Relaxed structures: ZrPt2Ni

In ZrPt2Ni, every Zr atom was replaced by Sc, Ti or Fe. Each began in the structure of ZrPt2Ni, and the atoms and the lattice relaxed within its symmetry.

ZrPt2Ni (P4/mmm), relaxed in LDA (VASP):
{"group": "P4/mmm", "cell": {"a": 3.901, "c": 3.863}, "sites": [["Ni", "1c", 0.5, 0.5, 0], ["Pt", "2e", 0, 0.5, 0.5], ["Zr", "1a", 0, 0, 0]]}

ZrPt2Ni (P4/mmm), relaxed in optPBE-vdW (VASP):
{"group": "P4/mmm", "cell": {"a": 3.994, "c": 3.942}, "sites": [["Ni", "1c", 0.5, 0.5, 0], ["Pt", "2e", 0, 0.5, 0.5], ["Zr", "1a", 0, 0, 0]]}

ScPt2Ni (P4/mmm), spin-polarized, relaxed in PBEsol (our DFT code):
{"group": "P4/mmm", "cell": {"a": 3.894, "c": 3.81}, "sites": [["Ni", "1c", 0.5, 0.5, 0], ["Pt", "2e", 0, 0.5, 0.5], ["Sc", "1a", 0, 0, 0]]}

ScPt2Ni (P4/mmm), spin-polarized, relaxed in LDA (VASP):
{"group": "P4/mmm", "cell": {"a": 3.867, "c": 3.784}, "sites": [["Ni", "1c", 0.5, 0.5, 0], ["Pt", "2e", 0, 0.5, 0.5], ["Sc", "1a", 0, 0, 0]]}

ScPt2Ni (P4/mmm), spin-polarized, relaxed in optPBE-vdW (VASP):
{"group": "P4/mmm", "cell": {"a": 3.971, "c": 3.867}, "sites": [["Ni", "1c", 0.5, 0.5, 0], ["Pt", "2e", 0, 0.5, 0.5], ["Sc", "1a", 0, 0, 0]]}

ScPt2Ni (P4/mmm), spin-polarized, relaxed in HSE06 (our DFT code):
{"group": "P4/mmm", "cell": {"a": 3.946, "c": 3.808}, "sites": [["Ni", "1c", 0.5, 0.5, 0], ["Pt", "2e", 0, 0.5, 0.5], ["Sc", "1a", 0, 0, 0]]}

TiPt2Ni (P4/mmm), relaxed in r2SCAN (our DFT code):
{"group": "P4/mmm", "cell": {"a": 3.861, "c": 3.732}, "sites": [["Ni", "1c", 0.5, 0.5, 0], ["Pt", "2e", 0, 0.5, 0.5], ["Ti", "1a", 0, 0, 0]]}

TiPt2Ni (P4/mmm), relaxed in PBEsol (our DFT code):
{"group": "P4/mmm", "cell": {"a": 3.837, "c": 3.721}, "sites": [["Ni", "1c", 0.5, 0.5, 0], ["Pt", "2e", 0, 0.5, 0.5], ["Ti", "1a", 0, 0, 0]]}

TiPt2Ni (P4/mmm), relaxed in LDA (VASP):
{"group": "P4/mmm", "cell": {"a": 3.815, "c": 3.692}, "sites": [["Ni", "1c", 0.5, 0.5, 0], ["Pt", "2e", 0, 0.5, 0.5], ["Ti", "1a", 0, 0, 0]]}

TiPt2Ni (P4/mmm), relaxed in optPBE-vdW (VASP):
{"group": "P4/mmm", "cell": {"a": 3.906, "c": 3.771}, "sites": [["Ni", "1c", 0.5, 0.5, 0], ["Pt", "2e", 0, 0.5, 0.5], ["Ti", "1a", 0, 0, 0]]}

TiPt2Ni (P4/mmm), relaxed in HSE06 (our DFT code):
{"group": "P4/mmm", "cell": {"a": 3.851, "c": 3.717}, "sites": [["Ni", "1c", 0.5, 0.5, 0], ["Pt", "2e", 0, 0.5, 0.5], ["Ti", "1a", 0, 0, 0]]}

FePt2Ni (P4/mmm), spin-polarized, relaxed in optPBE-vdW (VASP):
{"group": "P4/mmm", "cell": {"a": 3.887, "c": 3.685}, "sites": [["Fe", "1a", 0, 0, 0], ["Ni", "1c", 0.5, 0.5, 0], ["Pt", "2e", 0, 0.5, 0.5]]}

TiPt2Ni (P4/mmm), held on the lattice of ZrPt2Ni, spin-polarized, relaxed in r2SCAN (our DFT code):
{"group": "P4/mmm", "cell": {"a": 3.951, "c": 3.902}, "sites": [["Ni", "1c", 0.5, 0.5, 0], ["Pt", "2e", 0, 0.5, 0.5], ["Ti", "1a", 0, 0, 0]]}

TiPt2Ni (P4/mmm), held on the lattice of ZrPt2Ni, spin-polarized, relaxed in PBEsol (our DFT code):
{"group": "P4/mmm", "cell": {"a": 3.923, "c": 3.885}, "sites": [["Ni", "1c", 0.5, 0.5, 0], ["Pt", "2e", 0, 0.5, 0.5], ["Ti", "1a", 0, 0, 0]]}

TiPt2Ni (P4/mmm), held on the lattice of ZrPt2Ni, spin-polarized, relaxed in LDA (VASP):
{"group": "P4/mmm", "cell": {"a": 3.901, "c": 3.863}, "sites": [["Ni", "1c", 0.5, 0.5, 0], ["Pt", "2e", 0, 0.5, 0.5], ["Ti", "1a", 0, 0, 0]]}

TiPt2Ni (P4/mmm), held on the lattice of ZrPt2Ni, spin-polarized, relaxed in optPBE-vdW (VASP):
{"group": "P4/mmm", "cell": {"a": 3.994, "c": 3.942}, "sites": [["Ni", "1c", 0.5, 0.5, 0], ["Pt", "2e", 0, 0.5, 0.5], ["Ti", "1a", 0, 0, 0]]}
